Hexagonal Ho3GdIr14C6 from first principles

The starting structure is that of Ho2Co7B3 (P6/mmm), with the Ho on one of its sites replaced by Gd, Co replaced by Ir, and B replaced by C.

Method
VASP relaxed the atoms and the lattice in PBE+U, with PBE PAW potentials (C, Gd, Ho_3, Ir), a 520 eV cutoff, Gaussian smearing of 0.1 eV, U = 6 eV on Gd f and 6×6×2 k-points along the computed cell's own vectors. The spins are collinear and spin–orbit coupling is left out, so no moment has an orbital part. An atom's moment is the part within a sphere round it, so the atoms' moments needn't add up to the cell's.

Computing times, on virtual CPUs of a shared server
Method | k-points | Work | Runs | Total CPU time
PBE+U (VASP) | 6×6×2 | 1 cell of 24 atoms, relaxed | 4 | 2.4 h
A total includes any relaxation, mostly from another method's geometry, and further runs for band edges, spin states, other properties or references, whose cells and meshes can differ.

A machine-learned potential finds that the relaxed structure, once disturbed, distorts and gains about 94 meV per atom or more. The 4f electrons of Ho are frozen in the core, as in Ho³⁺, so no computed moment includes theirs. By Hund's rules the free ion has 10 μB, from spin and orbit together, and a crystal's field can lower that. The PBE+U formation energy is against the pure elements, each relaxed by the same method, and has no fitted corrections. In a test on known compounds, such values lay typically 0.05 eV per atom from measured enthalpies, and over 0.18 in one case of ten. It doesn't show whether the crystal is stable against other compounds.

Structure
The crystal is hexagonal, P6/mmm (No. 191), with a = 5.396 Å, c = 13.637 Å. These and the sites are of the conventional cell, and the computed one has 24 atoms.

Element | Site | Position | Spin moment in PBE+U, without the 4f electrons of Ho (μB)
C | 4h | 1/3, 2/3, 0.2712 | 0.00
C | 2d | 1/3, 2/3, 1/2 | 0.00
Gd | 1b | 0, 0, 1/2 | 6.88
Ho | 2e | 0, 0, 0.2599 | 0.01
Ho | 1a | 0, 0, 0 | 0.00
Ir | 2c | 1/3, 2/3, 0 | 0.00
Ir | 6i | 0, 1/2, 0.3844 | −0.01
Ir | 6i | 0, 1/2, 0.1639 | 0.00

Results
Property | Method and value
Net spin moment of the 24-atom cell, without the 4f electrons of Ho | PBE+U gives 7.07 μB
Formation energy | PBE+U gives −0.010 eV/atom
Volume | PBE+U gives 14.33 Å³ per atom

In PBE+U the state given has parallel spins, and no gap or one of under 0.1 eV. Its spins started with sizes of 7 μB on Gd. The crystal was relaxed from a start with parallel spins. No other order was tried, so the true one is left open. The relaxation kept the symmetry of the atoms and their starting spins. Any distortions of under 0.02 Å were then averaged out.